Monoclinic Ta3Nb2P5 from first principles

This crystal was modelled from Ta3Nb2N5 (Cm; itself made from TaN by substitution) by replacing N by P.

The geometry is from PBEsol (Quantum ESPRESSO, 50 Ry cutoff) under symmetry constraints. Values from the machine-learned potential MACE-MPA-0 follow a separate relaxation.

Computing times, on virtual CPUs of a shared server
Method | k-points | One run
PBEsol (Quantum ESPRESSO) | 10×5×10 | 3.1 min on 16 CPUs
SCAN (VASP) | 10×5×10 | not given
MACE-MPA-0 | n/a | under 1 s on 1 CPU
One run is the wall time to compute the 10-atom cell from scratch, at fixed geometry with those k-points, plus any analysis of its bands, orbitals and charges, which differs between methods.

The density of states is a broadened average over interpolated bands, and can be 20% or more from the value at the Fermi level itself. The formation energy's elemental references include orthorhombic P.

The crystal is monoclinic (Cm). Its primitive cell in POSCAR format:
Ta3Nb2P5
1.0
0 3.283 0
-0.7441 0 6.5446
7.2215 -1.6415 -0.0725
P Nb Ta
5 2 3
Direct
0.5333 0.1334 0.0666
0.1334 0.5335 0.2669
0.7332 0.9333 0.4664
0.3335 0.3333 0.667
0.9333 0.7333 0.8665
0.5002 0.5004 0.0004
0.7002 0.3005 0.4003
0.8998 0.0995 0.7997
0.0998 0.8996 0.1996
0.3 0.6999 0.5999

At 0 K, MACE-MPA-0 finds no imaginary vibration in a supercell of 80 atoms.

Property | Method and value
Formation energy (eV/atom) | PBEsol gives −1.054, MACE-MPA-0 gives −0.915
Volume per atom (Å³) | PBEsol gives 15.50, MACE-MPA-0 gives 15.48
Bulk modulus (GPa) | MACE-MPA-0 gives 190
Density of states at E_F (states/eV per atom) | PBEsol gives 0.16

It has no band gap in PBEsol, and the states at the Fermi level are mainly Ta d and Nb d.